Relaxed structures: ScAlN2

Films of ScAlN2 with (11-20) faces were cut to different thicknesses. Each has the bulk's composition, and bare surfaces. Indices refer to the conventional cell of the ordered crystal (R3m). On the cubic axes of the simpler crystal in which Sc and Al aren't told apart, (11-20) is of the type {110}. The in-plane lattice was held at the bulk's, and all atoms relaxed.

The (11-20) surface of ScAlN2 (R3m), 6.6 Å film, relaxed in r2SCAN (VASP):
16
Lattice="5.7357 0.0022 0 -1.8535 5.3312 0 0 0 17.9149" pbc="T T F"
Sc 1.052 5.325 6.389
N 3.031 1.996 6.511
N -0.812 4.597 6.73
Al 4.597 2.813 6.917
Al 5.716 0.003 8.096
Sc 1.912 2.633 8.118
N 2.073 4.705 8.067
N -0.098 1.929 8.174
N -1.025 4.594 9.741
N 2.999 2.039 9.847
Al 4.789 2.668 9.819
Sc 0.985 5.299 9.797
Al 5.523 0.148 10.997
N 0.115 1.931 11.185
N 2.104 4.662 11.404
Sc 1.978 2.659 11.526

The (11-20) surface of ScAlN2 (R3m), 6.6 Å film, relaxed in PBE (VASP):
16
Lattice="5.7608 0 0 -1.8637 5.3605 0 0 0 17.9149" pbc="T T F"
Sc 1.052 5.355 6.384
N 3.036 2 6.508
N -0.814 4.625 6.709
Al 4.612 2.828 6.913
Al 5.742 0.001 8.089
Sc 1.922 2.648 8.118
N 2.075 4.726 8.06
N -0.089 1.94 8.17
N -1.021 4.62 9.745
Al 4.811 2.681 9.826
Sc 0.99 5.328 9.797
N 3.007 2.046 9.854
Al 5.544 0.148 11.001
N 0.117 1.944 11.205
N 2.104 4.681 11.407
Sc 1.984 2.675 11.531

The (11-20) surface of ScAlN2 (R3m), 8.2 Å film, relaxed in r2SCAN (VASP):
20
Lattice="5.7357 0.0022 0 -1.8535 5.3312 0 0 0 19.5532" pbc="T T F"
Sc 1.072 5.329 6.382
N 3.059 2.003 6.471
N -0.787 4.614 6.77
Al 4.605 2.829 6.924
Sc 1.896 2.633 8.053
N 2.086 4.7 8.062
N -0.11 1.932 8.212
Al 3.875 5.326 8.173
N 2.931 2.038 9.777
Al 4.732 2.654 9.777
N -1.033 4.608 9.777
Sc 1.018 5.297 9.777
N -0.11 1.932 11.341
Al 3.875 5.326 11.38
Sc 1.896 2.633 11.5
N 2.086 4.7 11.492
Al 4.605 2.829 12.629
N -0.787 4.614 12.783
N 3.059 2.003 13.082
Sc 1.072 5.329 13.171

The (11-20) surface of ScAlN2 (R3m), 8.2 Å film, relaxed in PBE (VASP):
20
Lattice="5.7608 0 0 -1.8637 5.3605 0 0 0 19.5532" pbc="T T F"
Sc 1.07 5.36 6.375
N 3.063 2.008 6.46
N -0.791 4.642 6.745
Al 4.621 2.843 6.913
Sc 1.907 2.648 8.049
N 2.087 4.723 8.055
N -0.101 1.943 8.201
Al 3.892 5.352 8.163
N 2.941 2.044 9.777
Al 4.755 2.666 9.777
N -1.031 4.635 9.777
Sc 1.021 5.327 9.777
N -0.101 1.943 11.352
Al 3.892 5.352 11.391
Sc 1.907 2.648 11.505
N 2.087 4.723 11.498
Al 4.621 2.843 12.64
N -0.791 4.642 12.808
N 3.063 2.008 13.093
Sc 1.07 5.36 13.179

The (11-20) surface of ScAlN2 (R3m), 9.8 Å film, relaxed in r2SCAN (VASP):
24
Lattice="5.7357 0.0022 0 -1.8535 5.3312 0 0 0 21.1915" pbc="T T F"
Sc 2.947 0.009 6.37
N 3.088 2.01 6.472
N -0.753 4.627 6.816
Al 4.622 2.841 6.965
Sc 1.903 2.635 8.043
N 2.111 4.697 8.034
Al 5.733 0.007 8.194
N -0.102 1.941 8.251
Sc 0.985 5.292 9.712
N 2.924 2.03 9.768
Al 4.726 2.645 9.846
N -1.053 4.6 9.816
Al 3.799 5.311 11.346
N -0.126 1.935 11.375
N 1.997 4.695 11.424
Sc 1.911 2.626 11.48
N -1.028 4.607 12.941
Al 4.806 2.672 12.997
Sc 0.977 5.301 13.149
N 3.038 2.032 13.158
Al 5.549 0.175 14.226
N 0.174 1.962 14.375
N 2.162 4.676 14.719
Sc 2.02 2.674 14.822

The (11-20) surface of ScAlN2 (R3m), 9.8 Å film, relaxed in PBE (VASP):
24
Lattice="5.7608 0 0 -1.8637 5.3605 0 0 0 21.1915" pbc="T T F"
Sc 2.954 0.007 6.357
N 3.089 2.013 6.46
N -0.76 4.653 6.784
Al 4.635 2.853 6.95
Sc 1.912 2.651 8.037
N 2.111 4.72 8.022
Al -0.001 0.004 8.178
N -0.094 1.951 8.236
Sc 0.992 5.326 9.709
N 2.934 2.039 9.767
Al 4.75 2.658 9.842
N -1.048 4.629 9.81
Al 3.819 5.339 11.349
N -0.116 1.948 11.381
N 2.002 4.72 11.424
Sc 1.924 2.645 11.483
Al -0.933 2.684 13.014
N -1.026 4.632 12.955
N 3.043 2.04 13.169
Sc 0.981 5.331 13.155
Al 5.567 0.173 14.242
N 0.172 1.972 14.407
N 2.157 4.693 14.731
Sc 2.022 2.688 14.834

The (11-20) surface of ScAlN2 (R3m), 11.5 Å film, relaxed in r2SCAN (VASP):
28
Lattice="5.7357 0.0022 0 -1.8535 5.3312 0 0 0 22.8299" pbc="T T F"
Sc 2.973 0.018 6.369
N 3.123 2.019 6.461
N -0.721 4.643 6.852
Al 4.643 2.855 6.986
Sc 1.916 2.639 8.019
N 2.133 4.699 8.03
Al 0.01 0.012 8.226
N -0.087 1.952 8.279
N 2.929 2.024 9.733
Sc 0.981 5.288 9.697
Al 4.719 2.649 9.863
N -1.059 4.605 9.853
N -0.157 1.924 11.415
Sc 1.874 2.622 11.415
N 1.976 4.685 11.415
Al 3.786 5.294 11.415
Al 4.719 2.649 12.967
N -1.059 4.605 12.977
N 2.929 2.024 13.096
Sc 0.981 5.288 13.132
Al 0.01 0.012 14.604
N -0.087 1.952 14.551
Sc 1.916 2.639 14.811
N 2.133 4.699 14.8
Al 4.643 2.855 15.844
N -0.721 4.643 15.978
N 3.123 2.019 16.369
Sc 2.973 0.018 16.461

The (11-20) surface of ScAlN2 (R3m), 11.5 Å film, relaxed in PBE (VASP):
28
Lattice="5.7608 0 0 -1.8637 5.3605 0 0 0 22.8299" pbc="T T F"
Sc 2.978 0.016 6.355
N 3.121 2.021 6.445
N -0.732 4.668 6.814
Al 4.654 2.866 6.965
Sc 1.924 2.654 8.01
N 2.132 4.721 8.017
Al 0.011 0.01 8.205
N -0.08 1.961 8.258
N 2.939 2.033 9.73
Sc 0.988 5.321 9.694
N -1.053 4.634 9.842
Al 4.745 2.662 9.853
N -0.145 1.937 11.415
Sc 1.886 2.642 11.415
N 1.983 4.71 11.415
Al 3.809 5.322 11.415
Al 4.745 2.662 12.976
N -1.053 4.634 12.988
N 2.939 2.033 13.1
Sc 0.988 5.321 13.136
Al 0.011 0.01 14.625
N -0.08 1.961 14.572
Sc 1.924 2.654 14.82
N 2.132 4.721 14.813
Al 4.654 2.866 15.865
N -0.732 4.668 16.016
N 3.121 2.021 16.385
Sc 2.978 0.016 16.475
